Crystal record: Sc3Hf3MnTe2 (P-62m)

The starting structure is a calculated one from the Open Quantum Materials Database.

We optimised the atoms and lattice with plane-wave PBEsol in VASP, keeping the symmetry. We then ran the hybrid HSE06 (our DFT code) on the result.

Computing times, on virtual CPUs of a shared AMD EPYC server
Method | k-points | One run
PBEsol (VASP) | 5×5×9 | not given
SCAN+rVV10 (VASP) | 5×5×9 | not given
r2SCAN+rVV10 (our DFT code) | 5×5×9 | 2.2 min on 1 CPU
HSE06 (our DFT code) | 5×5×9 | 2.9 min on 16 CPUs
HSEsol (our DFT code) | 5×5×9 | 2.4 min on 16 CPUs
PBEsol+DMFT (w2dynamics) | 10×6×6 | not given
One run is the wall time to compute the 9-atom cell from scratch, at fixed geometry with those k-points, plus any analysis of its bands, orbitals and charges, which differs between methods. DMFT's k-points and times are for primitive cells, which can have fewer atoms, and one run covers its bands and all the iterations of its loop.

The formation energy's elemental references include antiferromagnetic fcc Mn. The anisotropy is the energy with the spins across an axis, as a mean over such directions, less that with them along it. Here that axis is the crystal's main axis of symmetry. It is the spin-orbit part alone, with no dipolar or shape energy, for a perfectly ordered crystal at 0 K, from the magnetic force theorem on a finer k-mesh than the one listed (in the first method, 10×10×18). In tests on 17 metals, PBEsol gave the measured sign for 16, but came within a factor of two for only 10. A semiconductor whose gap it closes can get the wrong sign, as MnTe did. HSE06 tends to make a metal's bands too wide and its moments too large, so a GGA is often nearer to measurement. Bulk Sc3Hf3MnTe2 was computed with parallel spins. At its relaxed geometry under PBEsol, one antiparallel start ends within 15 meV per magnetic atom, so the true order is left open. A review of the runs doubts the magnetocrystalline anisotropy (positive for an easy axis) from rVV10 (our DFT code), as the result may have an error that comes from the set-up or the analysis.

data_Sc3Hf3MnTe2
_symmetry_space_group_name_H-M 'P-62m'
_symmetry_Int_Tables_number 189
_cell_length_a 7.687
_cell_length_b 7.687
_cell_length_c 3.613
_cell_angle_alpha 90
_cell_angle_beta 90
_cell_angle_gamma 120
loop_
_atom_site_label
_atom_site_fract_x
_atom_site_fract_y
_atom_site_fract_z
Sc1 0 0.6053 0
Mn1 0 0 0
Te1 0.3333 0.6667 0.5
Hf1 0 0.2352 0.5

At 0 K, rVV10 in our DFT code finds no imaginary vibration at the zone centre.

Property | PBEsol | HSE06
Formation energy (eV/atom) | −0.592 | n/a
Spin moment per atom (μB) | 0.11 | 0.29
Volume per atom (Å³) | 20.54 | n/a
Magnetocrystalline anisotropy (positive for an easy axis), in meV/atom | −0.028 | n/a

It has no band gap in PBEsol, and the states at the Fermi level are mainly Sc d, Hf d and Mn d. It has none in HSE06 or HSEsol either. Dynamical mean-field theory (PBEsol+DMFT in w2dynamics; U = 6 eV and J = 0.76 eV on Mn d; a static U of 2 eV on Te p) describes the paramagnet at 600 K. Such results depend on U and J, and some true Mott insulators stay metals. The paramagnet is a Fermi liquid. It has a mass enhancement of 1.2 and no large unscreened d moment.